Relaxed structures: TaNb2Al9

Films of TaNb2Al9 with (100) faces were cut to different thicknesses. Each has the bulk's composition, and bare surfaces. Indices refer to the conventional cell of the ordered crystal (C2/m). On the tetragonal axes of the simpler crystal in which Nb and Ta aren't told apart, (100) is of the type {102}. The in-plane lattice was held at the bulk's, and all atoms relaxed.

TaNb2Al9 (C2/m), relaxed in PBEsol (Quantum ESPRESSO):
{"group": "C2/m", "cell": {"a": 9.358, "b": 3.822, "c": 11.463, "beta": 114.07}, "sites": [["Al", "2c", 0, 0, 0.5], ["Al", "4i", 0.0002, 0, 0.2497], ["Al", "4i", 0.1667, 0.5, 0.917], ["Al", "4i", 0.1669, 0.5, 0.4168], ["Al", "4i", 0.1669, 0.5, 0.1674], ["Nb", "4i", 0.1661, 0.5, 0.6665], ["Ta", "2a", 0, 0, 0]]}

The (100) surface of TaNb2Al9 (C2/m), 4.3 Å film, relaxed in r2SCAN (VASP):
12
Lattice="3.8312 0 0 0 11.4782 0 0 0 15.858" pbc="T T F"
Al 0 0.393 6.456
Al 0 6.175 6.481
Al 0 3.509 6.632
Nb 0 8.901 6.61
Al 1.916 10.552 7.638
Ta 1.916 1.907 7.929
Al 1.916 7.646 7.929
Al 1.916 4.741 8.22
Al 0 0.305 9.226
Nb 0 6.392 9.248
Al 0 3.422 9.402
Al 0 9.118 9.377

The (100) surface of TaNb2Al9 (C2/m), 4.3 Å film, relaxed in PBEsol (Quantum ESPRESSO):
12
Lattice="3.822 0 0 0 11.4632 0 0 0 15.858" pbc="T T F"
Al 0 0.386 6.465
Al 0 6.164 6.476
Al 0 3.47 6.607
Nb 0 8.894 6.618
Al 1.911 10.531 7.67
Ta 1.911 1.905 7.929
Al 1.911 7.636 7.929
Al 1.911 4.742 8.188
Nb 0 6.379 9.24
Al 0 0.34 9.251
Al 0 3.424 9.393
Al 0 9.109 9.382

The (100) surface of TaNb2Al9 (C2/m), 8.6 Å film, relaxed in r2SCAN (VASP):
24
Lattice="3.8312 0 0 0 11.4782 0 0 0 20.136" pbc="T T F"
Al 0 6.176 6.367
Al 0 0.326 6.544
Al 0 3.439 6.573
Nb 0 8.916 6.59
Al 1.916 7.589 7.796
Al 1.916 10.507 7.86
Ta 1.916 1.908 7.954
Al 1.916 4.762 7.954
Al 0 0.61 9.343
Nb 0 6.364 9.313
Al 0 9.23 9.341
Al 0 3.481 9.38
Al 1.916 2.241 10.756
Al 1.916 5.112 10.793
Al 1.916 7.97 10.795
Nb 1.916 10.836 10.823
Al 0 0.96 12.182
Ta 0 3.814 12.182
Al 0 6.694 12.276
Al 0 9.611 12.34
Nb 1.916 8.284 13.546
Al 1.916 2.283 13.563
Al 1.916 5.396 13.592
Al 1.916 11.024 13.769

The (100) surface of TaNb2Al9 (C2/m), 8.6 Å film, relaxed in PBEsol (Quantum ESPRESSO):
24
Lattice="3.822 0 0 0 11.4632 0 0 0 20.136" pbc="T T F"
Al 0 6.163 6.367
Al 0 0.331 6.538
Al 0 3.392 6.552
Nb 0 8.903 6.601
Al 1.911 7.575 7.798
Al 1.911 10.485 7.861
Ta 1.911 1.898 7.96
Al 1.911 4.749 7.952
Al 0 0.607 9.347
Nb 0 6.355 9.313
Al 0 9.215 9.343
Al 0 3.479 9.375
Al 1.911 2.236 10.761
Al 1.911 5.108 10.789
Al 1.911 7.963 10.793
Nb 1.911 10.822 10.823
Al 0 0.965 12.184
Ta 0 3.816 12.176
Al 0 6.693 12.275
Al 0 9.603 12.338
Nb 1.911 8.275 13.535
Al 1.911 2.323 13.584
Al 1.911 5.384 13.598
Al 1.911 11.015 13.769

The (100) surface of TaNb2Al9 (C2/m), 12.8 Å film, relaxed in r2SCAN (VASP):
36
Lattice="3.8312 0 0 0 11.4782 0 0 0 24.4139" pbc="T T F"
Al 0 6.138 6.35
Al 0 0.345 6.541
Al 0 3.394 6.568
Nb 0 8.886 6.579
Al 1.916 7.547 7.772
Al 1.916 10.499 7.817
Al 1.916 4.747 7.947
Ta 1.916 1.896 7.974
Al 0 0.59 9.343
Nb 0 6.351 9.331
Al 0 9.231 9.307
Al 0 3.469 9.382
Al 1.916 2.21 10.785
Al 1.916 5.094 10.775
Al 1.916 7.97 10.751
Nb 1.916 10.824 10.798
Al 0 0.946 12.227
Ta 0 3.815 12.207
Al 0 6.683 12.187
Al 0 9.554 12.207
Al 1.916 2.536 13.639
Al 1.916 5.419 13.629
Nb 1.916 8.283 13.616
Al 1.916 11.137 13.663
Al 0 4.161 15.032
Nb 0 1.278 15.083
Al 0 7.04 15.071
Al 0 9.876 15.107
Ta 1.916 5.733 16.44
Al 1.916 2.882 16.467
Al 1.916 0.082 16.642
Al 1.916 8.608 16.597
Al 0 4.236 17.846
Nb 0 10.221 17.835
Al 0 7.284 17.873
Al 0 1.491 18.064

The (100) surface of TaNb2Al9 (C2/m), 12.8 Å film, relaxed in PBEsol (Quantum ESPRESSO):
36
Lattice="3.822 0 0 0 11.4632 0 0 0 24.4139" pbc="T T F"
Al 0 6.127 6.35
Al 0 0.341 6.535
Al 0 3.356 6.553
Nb 0 8.872 6.592
Al 1.911 7.532 7.776
Al 1.911 10.471 7.819
Al 1.911 4.734 7.949
Ta 1.911 1.885 7.98
Al 0 0.581 9.344
Nb 0 6.339 9.334
Al 0 9.214 9.309
Al 0 3.462 9.379
Al 1.911 7.957 10.749
Al 1.911 2.204 10.786
Al 1.911 5.083 10.774
Nb 1.911 10.808 10.801
Al 0 0.943 12.227
Ta 0 3.81 12.207
Al 0 6.676 12.187
Al 0 9.541 12.207
Al 1.911 2.536 13.64
Al 1.911 5.416 13.628
Nb 1.911 8.275 13.613
Al 1.911 11.125 13.665
Al 0 4.158 15.035
Nb 0 1.28 15.08
Al 0 7.039 15.069
Al 0 9.869 15.105
Ta 1.911 5.735 16.434
Al 1.911 2.885 16.465
Al 1.911 0.087 16.638
Al 1.911 8.612 16.595
Nb 0 10.21 17.822
Al 0 4.264 17.861
Al 0 7.279 17.879
Al 0 1.492 18.064
